Relaxed structures: ThSnTe3

In ThSnTe3, every Te atom was replaced by S or Se. Each began in the structure of ThSnTe3, and the atoms and the lattice relaxed within its symmetry.

ThSnTe3 (P21/m), relaxed in PBEsol (VASP):
{"group": "P2_1/m", "cell": {"a": 8.512, "b": 4.32, "c": 9.438, "beta": 110.26}, "sites": [["Sn", "2e", 0.4419, 0.25, 0.7], ["Te", "2e", 0.1544, 0.75, 0.6038], ["Te", "2e", 0.1994, 0.75, 0.9943], ["Te", "2e", 0.3148, 0.25, 0.3605], ["Th", "2e", 0.0128, 0.75, 0.2345]]}

ThSnTe3 (P21/m), relaxed in SCAN (VASP):
{"group": "P2_1/m", "cell": {"a": 8.697, "b": 4.381, "c": 9.575, "beta": 110.77}, "sites": [["Sn", "2e", 0.432, 0.25, 0.6901], ["Te", "2e", 0.1534, 0.75, 0.6042], ["Te", "2e", 0.1917, 0.75, 0.992], ["Te", "2e", 0.3146, 0.25, 0.3579], ["Th", "2e", 0.015, 0.75, 0.2358]]}

ThSnTe3 (P21/m), relaxed in MS1 (VASP):
{"group": "P2_1/m", "cell": {"a": 8.625, "b": 4.374, "c": 9.525, "beta": 110.8}, "sites": [["Sn", "2e", 0.4378, 0.25, 0.6935], ["Te", "2e", 0.1541, 0.75, 0.6045], ["Te", "2e", 0.1942, 0.75, 0.9935], ["Te", "2e", 0.3141, 0.25, 0.3586], ["Th", "2e", 0.013, 0.75, 0.2357]]}

ThSnTe3 (P21/m), relaxed in HSE06 (VASP):
{"group": "P2_1/m", "cell": {"a": 8.74, "b": 4.366, "c": 9.558, "beta": 111.06}, "sites": [["Sn", "2e", 0.4371, 0.25, 0.6922], ["Te", "2e", 0.1562, 0.75, 0.6063], ["Te", "2e", 0.1889, 0.75, 0.9927], ["Te", "2e", 0.3148, 0.25, 0.3597], ["Th", "2e", 0.0148, 0.75, 0.2373]]}

ThSnS3 (P21/m), relaxed in PBEsol (VASP):
{"group": "P2_1/m", "cell": {"a": 7.812, "b": 3.959, "c": 8.407, "beta": 112.25}, "sites": [["S", "2e", 0.1614, 0.75, 0.6131], ["S", "2e", 0.177, 0.75, 0.9941], ["S", "2e", 0.3124, 0.25, 0.3601], ["Sn", "2e", 0.4525, 0.25, 0.7001], ["Th", "2e", 0.0117, 0.75, 0.2416]]}

ThSnS3 (P21/m), relaxed in MS1 (VASP):
{"group": "P2_1/m", "cell": {"a": 8.037, "b": 4.004, "c": 8.561, "beta": 112.91}, "sites": [["S", "2e", 0.1604, 0.75, 0.6132], ["S", "2e", 0.1688, 0.75, 0.9896], ["S", "2e", 0.3093, 0.25, 0.3576], ["Sn", "2e", 0.435, 0.25, 0.6883], ["Th", "2e", 0.0168, 0.75, 0.2403]]}

ThSnSe3 (P21/m), relaxed in PBEsol (VASP):
{"group": "P2_1/m", "cell": {"a": 8.09, "b": 4.096, "c": 8.825, "beta": 111.75}, "sites": [["Se", "2e", 0.1574, 0.75, 0.6094], ["Se", "2e", 0.1856, 0.75, 0.9943], ["Se", "2e", 0.3128, 0.25, 0.3594], ["Sn", "2e", 0.4459, 0.25, 0.6985], ["Th", "2e", 0.0133, 0.75, 0.2383]]}

ThSnSe3 (P21/m), relaxed in SCAN (VASP):
{"group": "P2_1/m", "cell": {"a": 8.296, "b": 4.138, "c": 8.952, "beta": 112.45}, "sites": [["Se", "2e", 0.1585, 0.75, 0.6109], ["Se", "2e", 0.1776, 0.75, 0.9919], ["Se", "2e", 0.311, 0.25, 0.3573], ["Sn", "2e", 0.4342, 0.25, 0.6891], ["Th", "2e", 0.0167, 0.75, 0.2387]]}

ThSnSe3 (P21/m), relaxed in MS1 (VASP):
{"group": "P2_1/m", "cell": {"a": 8.276, "b": 4.136, "c": 8.954, "beta": 112.45}, "sites": [["Se", "2e", 0.1576, 0.75, 0.6109], ["Se", "2e", 0.1783, 0.75, 0.9918], ["Se", "2e", 0.3113, 0.25, 0.3582], ["Sn", "2e", 0.4371, 0.25, 0.6916], ["Th", "2e", 0.0161, 0.75, 0.2388]]}

ThSnSe3 (P21/m), relaxed in HSE06 (VASP):
{"group": "P2_1/m", "cell": {"a": 8.315, "b": 4.128, "c": 8.921, "beta": 112.38}, "sites": [["Se", "2e", 0.1584, 0.75, 0.6112], ["Se", "2e", 0.1768, 0.75, 0.9914], ["Se", "2e", 0.3117, 0.25, 0.3579], ["Sn", "2e", 0.4363, 0.25, 0.6896], ["Th", "2e", 0.0166, 0.75, 0.2393]]}
